Crystal record: Sc3Ir3Rh3Al2Ga (Imm2)

This crystal was modelled from ScIrCoGa (F-43m) by replacing Co by Rh, then replacing 66.7% of the Ga by Al in an ordered pattern.

The DFT code relaxed the cell in r2SCAN, with the DFT code's soft PAW datasets, plane waves to 500 eV, Gaussian smearing of 0.1 eV. A copy was also relaxed with PBEsol and the machine-learned potential MACE-MPA-0.

Computing times, on virtual CPUs of a shared AMD EPYC server
Method | k-points | One run
r2SCAN | 7×7×7 | 2.4 min on 1 CPU
PBEsol | 7×7×7 | 79 s on 1 CPU
r2SCAN+SOC | 7×7×7 | 2.1 min on 4 CPUs
MACE-MPA-0 | n/a | under 1 s on 1 CPU
One run is the wall time to compute the 12-atom cell from scratch, at fixed geometry with those k-points, plus any analysis of its bands, orbitals and charges, which differs between methods.

The density of states is a broadened average over interpolated bands, and can be 20% or more from the value at the Fermi level itself.

Orthorhombic, Imm2 (No. 44), with a = 4.383 Å, b = 13.149 Å, c = 6.193 Å
Sc 2a (0, 0, 0.000), 4d (0, 0.3347, 0.000)
Rh 2b (1/2, 0, 0.247), 4d (0, 0.1676, 0.751)
Al 4d (0, 0.3328, 0.500)
Ga 2a (0, 0, 0.500)
Ir 4d (0, 0.1679, 0.248), 2b (0, 1/2, 0.254)

Formation energy (eV/atom): r2SCAN gives −1.084, PBEsol gives −0.991, MACE-MPA-0 gives −0.986
Volume per atom (Å³): r2SCAN gives 14.87, PBEsol gives 14.65, MACE-MPA-0 gives 15.19
Bulk modulus (GPa): PBEsol gives 197, MACE-MPA-0 gives 191
Density of states within 0.4 eV of E_F (states/eV per atom): r2SCAN gives 0.21, PBEsol gives 0.23
Shear modulus (GPa): PBEsol gives 100, MACE-MPA-0 gives 81
Debye temperature from elasticity (K): PBEsol gives 413, MACE-MPA-0 gives 375

It has no band gap in r2SCAN, and the states at the Fermi level are mainly Rh d, Ir d and Sc d.

At 0 K, r2SCAN finds no imaginary vibration at the zone centre.